Sn3Si3P8 (Pm)

Sn3Si3P8 was built from Si3N4 (P63/m) by replacing 50% of the Si by Sn in an ordered pattern, then replacing N by P.

Structure relaxed by r2SCAN in the program VASP. Relaxed separately: PBEsol (VASP).

Computing times, on virtual CPUs of a shared Intel Xeon server
Method | k-points | One run
r2SCAN (VASP) | 4×4×9 | 3.4 min on 8 CPUs
PBEsol (VASP) | 4×4×9 | 3.3 min on 4 CPUs
LAK (VASP) | 4×4×9 | 11 min on 4 CPUs
TASK (VASP) | 4×4×9 | 30 min on 4 CPUs
HSE06 (VASP) | 4×4×8 | 60 min on 16 CPUs
One run is the wall time to compute the 14-atom cell from scratch, at fixed geometry with those k-points, plus any analysis of its bands, orbitals and charges, which differs between methods. HSE06 (VASP) takes its exact exchange from every second k-point along each axis.

An atom moved by 0.9 Å as the cell relaxed, so its bonds may not be those that it was built with. A machine-learned potential finds that this structure, once disturbed, distorts and gains at least 30 meV per atom. The formation energy's elemental references include orthorhombic P. Optical values are for the mean permittivity over polarisations, from direct transitions, broadened by 0.1 eV or more, and lack excitons, local fields and phonons. They have a k-mesh of their own (6×6×12), which can leave them a few per cent off. Free electrons have Gaussian fillings of 0.2 eV here, and an assumed damping of 0.1 eV. In tests on known metals, the reflectance of orange or red light was typically 5 points off, but up to 30 in coloured ones such as copper and gold. In tests on known crystals, the index and extinction at 193 nm were typically 0.1 off, and at times 0.6.

The crystal is monoclinic (Pm). Its primitive cell in extended XYZ format, in Å:
14
Lattice="9.9344 -0.0366 0 -4.9961 8.8817 0 0 0 3.75" pbc="T T T"
P -0.098 6.085 2.813
P 4.824 2.83 0.938
P 2.925 5.392 2.813
P 1.034 2.021 0.938
P 2.593 8.36 0.938
P 3.781 0.19 2.813
P 7.909 3.388 2.813
P -3.465 7.054 0.938
Si 1.732 7.335 2.813
Si 3.182 1.391 0.938
Si -2.133 6.999 2.813
Sn 7.143 1.963 0.938
Sn 0.553 3.619 2.813
Sn 4.588 5.288 0.938

At 0 K, the machine-learned potential PET-OMAD-S finds it unstable, with imaginary vibration at the zone centre (down to 157i cm⁻¹). In r2SCAN it is unstable against its elements.

Formation energy (eV/atom): r2SCAN gives 0.111, PBEsol gives 0.131
Volume per atom (Å³): r2SCAN gives 23.59, PBEsol gives 22.94
Reflectance at 589 nm (%): r2SCAN gives 39.4, PBEsol gives 44.8
Refractive index at 589 nm: r2SCAN gives 4.11, PBEsol gives 4.34
Extinction coefficient at 193 nm: r2SCAN gives 2.47, PBEsol gives 2.48

It has no band gap in r2SCAN. It has none in HSE06 either.